IrCo3Si8 (Cmmm)

This crystal was modelled from RuCo3Si8 (Cmmm; itself made from CoSi2 by substitution) by replacing Ru by Ir.

LDA: plane-wave DFT, gave the structure
SevenNet-0: machine-learned potential, relaxed for itself

Computing times, on virtual CPUs of a shared Intel Xeon (Granite Rapids) server
Method | k-points | One run
LDA | 5×5×9 | 80 s on 1 CPU
r2SCAN+rVV10 | 5×5×9 | 4.7 min on 2 CPUs
SevenNet-0 | n/a | under 1 s on 1 CPU
One run is the wall time to compute the 12-atom cell from scratch, at fixed geometry with those k-points, plus any analysis of its bands, orbitals and charges, which differs between methods.

The density of states is a broadened average over interpolated bands, and can be 20% or more from the value at the Fermi level itself. The properties listed below are for a state with no moment on Co.

{"space_group": "Cmmm (No. 65)", "abc_angstrom": [7.554, 10.842, 3.774], "angles": [90, 90, 90], "sites": [["Si", "4i", 0, 0.3766, 0], ["Si", "4i", 0, 0.1379, 0], ["Si", "8q", 0.2616, 0.1305, 0.5], ["Co", "4e", 0.25, 0.25, 0], ["Co", "2c", 0, 0.5, 0.5], ["Ir", "2d", 0, 0, 0.5]]}

At 0 K, SevenNet-0 finds it unstable, with imaginary vibration at the zone centre (down to 56i cm⁻¹).

Property | LDA | SevenNet-0
Formation energy (eV/atom) | −0.588 | −0.461
Volume per atom (Å³) | 12.88 | 13.64
Bulk modulus (GPa) | n/a | 162
Density of states within 0.4 eV of E_F (states/eV per atom) | 0.32 | n/a

It has no band gap in LDA, and the states at the Fermi level are mainly Si p and Co d.